Relaxed structures: CsSnI3

In CsSnI3, every I atom was replaced by F, Cl or Br. Each began in the structure of CsSnI3, and the atoms and the lattice relaxed within its symmetry.

CsSnI3 (Pm-3m), unstable to distortion according to a learned potential, relaxed in PBE+SOC (our DFT code):
{"group": "Pm-3m", "cell": {"a": 6.308}, "sites": [["Cs", "1b", 0.5, 0.5, 0.5], ["I", "3d", 0, 0, 0.5], ["Sn", "1a", 0, 0, 0]]}

CsSnI3 (Pm-3m), unstable to distortion according to a learned potential, relaxed in LDA (SIESTA):
{"group": "Pm-3m", "cell": {"a": 6.021}, "sites": [["Cs", "1b", 0.5, 0.5, 0.5], ["I", "3d", 0, 0, 0.5], ["Sn", "1a", 0, 0, 0]]}

CsSnF3 (Pm-3m), unstable to distortion according to a learned potential, relaxed in PBEsol (VASP):
{"group": "Pm-3m", "cell": {"a": 4.71}, "sites": [["Cs", "1b", 0.5, 0.5, 0.5], ["F", "3d", 0, 0, 0.5], ["Sn", "1a", 0, 0, 0]]}

CsSnF3 (Pm-3m), unstable to distortion according to a learned potential, relaxed in PBE+SOC (our DFT code):
{"group": "Pm-3m", "cell": {"a": 4.805}, "sites": [["Cs", "1b", 0.5, 0.5, 0.5], ["F", "3d", 0, 0, 0.5], ["Sn", "1a", 0, 0, 0]]}

CsSnF3 (Pm-3m), unstable to distortion according to a learned potential, relaxed in r2SCAN (our DFT code):
{"group": "Pm-3m", "cell": {"a": 4.733}, "sites": [["Cs", "1b", 0.5, 0.5, 0.5], ["F", "3d", 0, 0, 0.5], ["Sn", "1a", 0, 0, 0]]}

CsSnCl3 (Pm-3m), unstable to distortion according to a learned potential, relaxed in PBEsol (VASP):
{"group": "Pm-3m", "cell": {"a": 5.525}, "sites": [["Cl", "3d", 0, 0, 0.5], ["Cs", "1b", 0.5, 0.5, 0.5], ["Sn", "1a", 0, 0, 0]]}

CsSnCl3 (Pm-3m), unstable to distortion according to a learned potential, relaxed in PBE+SOC (our DFT code):
{"group": "Pm-3m", "cell": {"a": 5.64}, "sites": [["Cl", "3d", 0, 0, 0.5], ["Cs", "1b", 0.5, 0.5, 0.5], ["Sn", "1a", 0, 0, 0]]}

CsSnCl3 (Pm-3m), unstable to distortion according to a learned potential, relaxed in LDA (SIESTA):
{"group": "Pm-3m", "cell": {"a": 5.415}, "sites": [["Cl", "3d", 0, 0, 0.5], ["Cs", "1b", 0.5, 0.5, 0.5], ["Sn", "1a", 0, 0, 0]]}

CsSnBr3 (Pm-3m), unstable to distortion according to a learned potential, relaxed in PBEsol (VASP):
{"group": "Pm-3m", "cell": {"a": 5.783}, "sites": [["Br", "3d", 0, 0, 0.5], ["Cs", "1b", 0.5, 0.5, 0.5], ["Sn", "1a", 0, 0, 0]]}

CsSnBr3 (Pm-3m), unstable to distortion according to a learned potential, relaxed in PBE+SOC (our DFT code):
{"group": "Pm-3m", "cell": {"a": 5.91}, "sites": [["Br", "3d", 0, 0, 0.5], ["Cs", "1b", 0.5, 0.5, 0.5], ["Sn", "1a", 0, 0, 0]]}

CsSnBr3 (Pm-3m), unstable to distortion according to a learned potential, relaxed in LDA (SIESTA):
{"group": "Pm-3m", "cell": {"a": 5.653}, "sites": [["Br", "3d", 0, 0, 0.5], ["Cs", "1b", 0.5, 0.5, 0.5], ["Sn", "1a", 0, 0, 0]]}

CsSnBr3 (Pm-3m), held on the lattice of CsSnI3, relaxed in PBEsol (VASP):
{"group": "Pm-3m", "cell": {"a": 6.158}, "sites": [["Br", "3d", 0, 0, 0.5], ["Cs", "1b", 0.5, 0.5, 0.5], ["Sn", "1a", 0, 0, 0]]}

CsSnBr3 (Pm-3m), held on the lattice of CsSnI3, relaxed in PBE+SOC (our DFT code):
{"group": "Pm-3m", "cell": {"a": 6.308}, "sites": [["Br", "3d", 0, 0, 0.5], ["Cs", "1b", 0.5, 0.5, 0.5], ["Sn", "1a", 0, 0, 0]]}

CsSnBr3 (Pm-3m), held on the lattice of CsSnI3, relaxed in r2SCAN (our DFT code):
{"group": "Pm-3m", "cell": {"a": 6.243}, "sites": [["Br", "3d", 0, 0, 0.5], ["Cs", "1b", 0.5, 0.5, 0.5], ["Sn", "1a", 0, 0, 0]]}

CsSnBr3 (Pm-3m), held on the lattice of CsSnI3, relaxed in LDA (SIESTA):
{"group": "Pm-3m", "cell": {"a": 6.021}, "sites": [["Br", "3d", 0, 0, 0.5], ["Cs", "1b", 0.5, 0.5, 0.5], ["Sn", "1a", 0, 0, 0]]}
